K2CuBr4 (P4/mmm)

This crystal was built from K2PdBr4 (P4/mmm) by replacing Pd by Cu.

We optimised the atoms and lattice with plane-wave PBEsol in VASP, keeping the symmetry. For comparison we relaxed it with LDA (Quantum ESPRESSO).

Computing times, on virtual CPUs of a shared Intel Xeon server
Method | k-points | One run
PBEsol (VASP) | 5×5×9 | not given
LDA (Quantum ESPRESSO) | 5×5×9 | 1.7 min on 6 CPUs
One run is the wall time to compute the 7-atom cell from scratch, at fixed geometry with those k-points, plus any analysis of its bands, orbitals and charges, which differs between methods.

PBEsol often misses the gap of magnetic compounds like this one. The formation energy's elemental references include the Br2 molecule. The density of states is a broadened average over interpolated bands, and can be 20% or more from the value at the Fermi level itself. The spins were started parallel, and another order may lie lower.

Tetragonal, P4/mmm (No. 123), with a = 7.305 Å, c = 4.288 Å
K 2e (0, 1/2, 1/2)
Br 4j (0.233, 0.233, 0)
Cu 1a (0, 0, 0)

Property | Method and value
Formation energy (eV/atom) | PBEsol gives −1.236, LDA gives −1.371
Spin moment per atom (μB) | PBEsol gives 0.08, LDA gives 0.00
Volume per atom (Å³) | PBEsol gives 32.69, LDA gives 29.20
Bulk modulus (GPa) | PBEsol gives 11
Density of states at E_F (states/eV per atom) | PBEsol gives 0.36, LDA gives 0.37
Shear modulus (GPa) | PBEsol gives 7
Debye temperature from elasticity (K) | PBEsol gives 147
Highest phonon at Γ (cm⁻¹) | PBEsol gives 232

It has no band gap in PBEsol, and the states at the Fermi level are mainly Br p and Cu d. In Quantum ESPRESSO, PBEsol gives a spin moment per atom of 0.00 μB, a volume per atom of 31.95 Å³ and a density of states at E_F of 0.43 states/eV per atom. With 7×7×12 k-points in place of 5×5×9, PBEsol gives a density of states at E_F of 0.39 states/eV per atom.

At 0 K, PBEsol finds no imaginary vibration at the zone centre.